Crystal record: TaNb3P4 (C2/m)

This crystal was modelled from TaNb3N4 (C2/m; itself made from NbN by substitution) by replacing N by P.

Method
We optimised the atoms and lattice with plane-wave PBEsol in VASP, keeping the symmetry. For comparison we relaxed it with the machine-learned potential MACE-MPA-0.

Computing times, on virtual CPUs of a shared server
Method | k-points | One run
PBEsol (VASP) | 13×13×7 | 3.2 min on 8 CPUs
MACE-MPA-0 | n/a | under 1 s on 1 CPU
One run is the wall time to compute the 8-atom cell from scratch, at fixed geometry with those k-points, plus any analysis of its bands, orbitals and charges, which differs between methods.

A machine-learned potential finds that this structure, once disturbed, distorts and gains at least 174 meV per atom. The density of states is a broadened average over interpolated bands, and can be 20% or more from the value at the Fermi level itself. The formation energy's elemental references include orthorhombic P.

Structure
data_TaNb3P4
_symmetry_space_group_name_H-M 'C2/m'
_symmetry_Int_Tables_number 12
_cell_length_a 11.767
_cell_length_b 3.532
_cell_length_c 6.199
_cell_angle_alpha 90
_cell_angle_beta 98.88
_cell_angle_gamma 90
loop_
_atom_site_label
_atom_site_fract_x
_atom_site_fract_y
_atom_site_fract_z
P1 0.1194 0 0.3589
P2 0.3672 0 0.1112
Nb1 0.241 0 0.7109
Nb2 0 0.5 0.5
Ta1 0 0 0

Properties
Property | PBEsol | MACE-MPA-0
Formation energy (eV/atom) | −0.655 | −0.597
Volume per atom (Å³) | 15.91 | 16.32
Bulk modulus (GPa) | n/a | 109
Density of states at E_F (states/eV per atom) | 0.71 | n/a

It has no band gap in PBEsol, and the states at the Fermi level are mainly Nb d.

Stability
At 0 K, MACE-MPA-0 finds it unstable, with imaginary vibration at the zone centre (down to 116i cm⁻¹).